Relaxed structures: Mo3IrCuAl3

In Mo3IrCuAl3, every Cu atom was replaced by Ru, Rh or Ag. Each began in the structure of Mo3IrCuAl3, and the atoms and the lattice relaxed within its symmetry.

Mo3IrCuAl3 (P3m1), relaxed in r2SCAN (our DFT code):
{"group": "P3m1", "cell": {"a": 4.262, "c": 7.942}, "sites": [["Al", "1b", "1/3", "2/3", 0.1851], ["Al", "1b", "1/3", "2/3", 0.8259], ["Al", "1c", "2/3", "1/3", 0.6038], ["Cu", "1a", 0, 0, 0.7187], ["Ir", "1c", "2/3", "1/3", 0.2894], ["Mo", "1a", 0, 0, 0.0502], ["Mo", "1a", 0, 0, 0.3875], ["Mo", "1c", "2/3", "1/3", 0.9394]]}

Mo3IrCuAl3 (P3m1), relaxed in BLYP (VASP):
{"group": "P3m1", "cell": {"a": 4.346, "c": 8.124}, "sites": [["Al", "1b", "1/3", "2/3", 0.1907], ["Al", "1b", "1/3", "2/3", 0.8333], ["Al", "1c", "2/3", "1/3", 0.6028], ["Cu", "1a", 0, 0, 0.7138], ["Ir", "1c", "2/3", "1/3", 0.2907], ["Mo", "1a", 0, 0, 0.0471], ["Mo", "1a", 0, 0, 0.3848], ["Mo", "1c", "2/3", "1/3", 0.9368]]}

Mo3IrCuAl3 (P3m1), relaxed in r2SCAN+rVV10 (our DFT code):
{"group": "P3m1", "cell": {"a": 4.254, "c": 7.92}, "sites": [["Al", "1b", "1/3", "2/3", 0.1849], ["Al", "1b", "1/3", "2/3", 0.825], ["Al", "1c", "2/3", "1/3", 0.6038], ["Cu", "1a", 0, 0, 0.7191], ["Ir", "1c", "2/3", "1/3", 0.2892], ["Mo", "1a", 0, 0, 0.0504], ["Mo", "1a", 0, 0, 0.3881], ["Mo", "1c", "2/3", "1/3", 0.9395]]}

Mo3IrCuAl3 (P3m1), relaxed in TM (VASP):
{"group": "P3m1", "cell": {"a": 4.249, "c": 7.911}, "sites": [["Al", "1b", "1/3", "2/3", 0.1865], ["Al", "1b", "1/3", "2/3", 0.8223], ["Al", "1c", "2/3", "1/3", 0.602], ["Cu", "1a", 0, 0, 0.7216], ["Ir", "1c", "2/3", "1/3", 0.2869], ["Mo", "1a", 0, 0, 0.0519], ["Mo", "1a", 0, 0, 0.3902], ["Mo", "1c", "2/3", "1/3", 0.9385]]}

Mo3IrRuAl3 (P3m1), relaxed in PBEsol (our DFT code):
{"group": "P3m1", "cell": {"a": 4.257, "c": 7.845}, "sites": [["Al", "1b", "1/3", "2/3", 0.1929], ["Al", "1b", "1/3", "2/3", 0.8056], ["Al", "1c", "2/3", "1/3", 0.5992], ["Ir", "1c", "2/3", "1/3", 0.2864], ["Mo", "1a", 0, 0, 0.0515], ["Mo", "1a", 0, 0, 0.4057], ["Mo", "1c", "2/3", "1/3", 0.9405], ["Ru", "1a", 0, 0, 0.7182]]}

Mo3IrRuAl3 (P3m1), relaxed in BLYP (VASP):
{"group": "P3m1", "cell": {"a": 4.339, "c": 8.079}, "sites": [["Al", "1b", "1/3", "2/3", 0.1955], ["Al", "1b", "1/3", "2/3", 0.8044], ["Al", "1c", "2/3", "1/3", 0.5994], ["Ir", "1c", "2/3", "1/3", 0.2896], ["Mo", "1a", 0, 0, 0.049], ["Mo", "1a", 0, 0, 0.4062], ["Mo", "1c", "2/3", "1/3", 0.9407], ["Ru", "1a", 0, 0, 0.7152]]}

Mo3IrRuAl3 (P3m1), relaxed in r2SCAN+rVV10 (our DFT code):
{"group": "P3m1", "cell": {"a": 4.261, "c": 7.887}, "sites": [["Al", "1b", "1/3", "2/3", 0.1913], ["Al", "1b", "1/3", "2/3", 0.8045], ["Al", "1c", "2/3", "1/3", 0.6004], ["Ir", "1c", "2/3", "1/3", 0.288], ["Mo", "1a", 0, 0, 0.0504], ["Mo", "1a", 0, 0, 0.4063], ["Mo", "1c", "2/3", "1/3", 0.9419], ["Ru", "1a", 0, 0, 0.7172]]}

Mo3IrRhAl3 (P3m1), relaxed in PBEsol (our DFT code):
{"group": "P3m1", "cell": {"a": 4.252, "c": 7.887}, "sites": [["Al", "1b", "1/3", "2/3", 0.1871], ["Al", "1b", "1/3", "2/3", 0.8131], ["Al", "1c", "2/3", "1/3", 0.6018], ["Ir", "1c", "2/3", "1/3", 0.2883], ["Mo", "1a", 0, 0, 0.0536], ["Mo", "1a", 0, 0, 0.3966], ["Mo", "1c", "2/3", "1/3", 0.9442], ["Rh", "1a", 0, 0, 0.7153]]}

Mo3IrRhAl3 (P3m1), relaxed in BLYP (VASP):
{"group": "P3m1", "cell": {"a": 4.339, "c": 8.116}, "sites": [["Al", "1b", "1/3", "2/3", 0.1891], ["Al", "1b", "1/3", "2/3", 0.8143], ["Al", "1c", "2/3", "1/3", 0.6023], ["Ir", "1c", "2/3", "1/3", 0.2917], ["Mo", "1a", 0, 0, 0.051], ["Mo", "1a", 0, 0, 0.3958], ["Mo", "1c", "2/3", "1/3", 0.9442], ["Rh", "1a", 0, 0, 0.7117]]}

Mo3IrRhAl3 (P3m1), relaxed in r2SCAN+rVV10 (our DFT code):
{"group": "P3m1", "cell": {"a": 4.258, "c": 7.916}, "sites": [["Al", "1b", "1/3", "2/3", 0.1852], ["Al", "1b", "1/3", "2/3", 0.8125], ["Al", "1c", "2/3", "1/3", 0.6032], ["Ir", "1c", "2/3", "1/3", 0.29], ["Mo", "1a", 0, 0, 0.0527], ["Mo", "1a", 0, 0, 0.3971], ["Mo", "1c", "2/3", "1/3", 0.9449], ["Rh", "1a", 0, 0, 0.7143]]}

Mo3IrAgAl3 (P3m1), relaxed in PBEsol (our DFT code):
{"group": "P3m1", "cell": {"a": 4.296, "c": 8.099}, "sites": [["Ag", "1a", 0, 0, 0.7136], ["Al", "1b", "1/3", "2/3", 0.189], ["Al", "1b", "1/3", "2/3", 0.8445], ["Al", "1c", "2/3", "1/3", 0.5952], ["Ir", "1c", "2/3", "1/3", 0.2834], ["Mo", "1a", 0, 0, 0.053], ["Mo", "1a", 0, 0, 0.3752], ["Mo", "1c", "2/3", "1/3", 0.9461]]}

Mo3IrAgAl3 (P3m1), relaxed in BLYP (VASP):
{"group": "P3m1", "cell": {"a": 4.401, "c": 8.344}, "sites": [["Ag", "1a", 0, 0, 0.7075], ["Al", "1b", "1/3", "2/3", 0.1934], ["Al", "1b", "1/3", "2/3", 0.8539], ["Al", "1c", "2/3", "1/3", 0.5947], ["Ir", "1c", "2/3", "1/3", 0.2861], ["Mo", "1a", 0, 0, 0.0493], ["Mo", "1a", 0, 0, 0.3702], ["Mo", "1c", "2/3", "1/3", 0.9449]]}

Mo3IrAgAl3 (P3m1), relaxed in r2SCAN+rVV10 (our DFT code):
{"group": "P3m1", "cell": {"a": 4.307, "c": 8.116}, "sites": [["Ag", "1a", 0, 0, 0.7131], ["Al", "1b", "1/3", "2/3", 0.1866], ["Al", "1b", "1/3", "2/3", 0.8441], ["Al", "1c", "2/3", "1/3", 0.5972], ["Ir", "1c", "2/3", "1/3", 0.2854], ["Mo", "1a", 0, 0, 0.0531], ["Mo", "1a", 0, 0, 0.3747], ["Mo", "1c", "2/3", "1/3", 0.9458]]}

Mo3IrAgAl3 (P3m1), relaxed in TM (VASP):
{"group": "P3m1", "cell": {"a": 4.304, "c": 8.107}, "sites": [["Ag", "1a", 0, 0, 0.715], ["Al", "1b", "1/3", "2/3", 0.1883], ["Al", "1b", "1/3", "2/3", 0.8435], ["Al", "1c", "2/3", "1/3", 0.595], ["Ir", "1c", "2/3", "1/3", 0.2829], ["Mo", "1a", 0, 0, 0.0541], ["Mo", "1a", 0, 0, 0.3767], ["Mo", "1c", "2/3", "1/3", 0.9445]]}
